Crystal record: Eu2HgSeTe2 (I4/mmm)

Eu2HgSeTe2 was built from Pb2CdSeTe2 (I4/mmm; itself made from PbTe by substitution) by replacing Cd by Hg, then replacing Pb by Eu.

How was it computed?
Structure relaxed by PBEsol in our DFT code. Also run on that structure: AM05+U+SOC (VASP; U = 6 eV on Eu f).

Computing times, on virtual CPUs of a shared AMD EPYC server
Method | k-points | One run
PBEsol (our DFT code) | 8×8×8 | 88 s on 1 CPU
AM05+U+SOC (VASP) | 8×8×8 | not given
r2SCAN (VASP) | 8×8×8 | not given
HSE06 (our DFT code) | 7×7×7 | 57 s on 16 CPUs
One run is the wall time to compute the 6-atom cell from scratch, at fixed geometry with those k-points, plus any analysis of its bands, orbitals and charges, which differs between methods.

A machine-learned potential finds that this structure, once disturbed, distorts and gains at least 42 meV per atom. PBEsol: Without U the 4f levels lie too near the Fermi level. AM05+U+SOC: An open 4f shell can settle in one of several states; the spins' axis needn't be the easy one; the orbital moments and any gap depend on which of an open shell's states the run finds, which needn't be the lowest. The density of states is a broadened average over interpolated bands, and can be 20% or more from the value at the Fermi level itself. Bulk Eu2HgSeTe2 was computed with parallel spins. At its relaxed geometry under PBEsol, the lower of two antiparallel starts ends within 15 meV per magnetic atom, so the true order is left open.

Where are the atoms?
The crystal is tetragonal (I4/mmm). Its primitive cell in JSON:
{"lattice_angstrom": [[0.0, -4.3713, 0.0], [-4.3713, 0.0, 0.0], [2.1857, -2.1857, -9.4917]], "species": ["Se", "Hg", "Te", "Te", "Eu", "Eu"], "fractional": [[0.0, 0.0, 0.0], [0.5, 0.5, 0.0], [0.6739, 0.3261, 0.6521], [0.3261, 0.6739, 0.3479], [0.8465, 0.1535, 0.307], [0.1535, 0.8465, 0.693]]}

What does the calculation predict?
Property | PBEsol | AM05+U+SOC
Formation energy (eV/atom) | −1.157 | n/a
Spin moment per atom (μB) | 2.23 | 2.28
Volume per atom (Å³) | 30.23 | n/a
Density of states at E_F (states/eV per atom) | 2.38 | 0.53

It has no band gap in PBEsol, and the states at the Fermi level are mainly Eu f. The hybrid HSE06 in our DFT code disagrees on the volume per atom, giving 33.09 Å³. The machine-learned potential SevenNet-l3i5 disagrees on the volume per atom, giving 32.98 Å³.

What is known of its stability?
At 0 K, PBEsol finds a vibration that is very soft or unstable.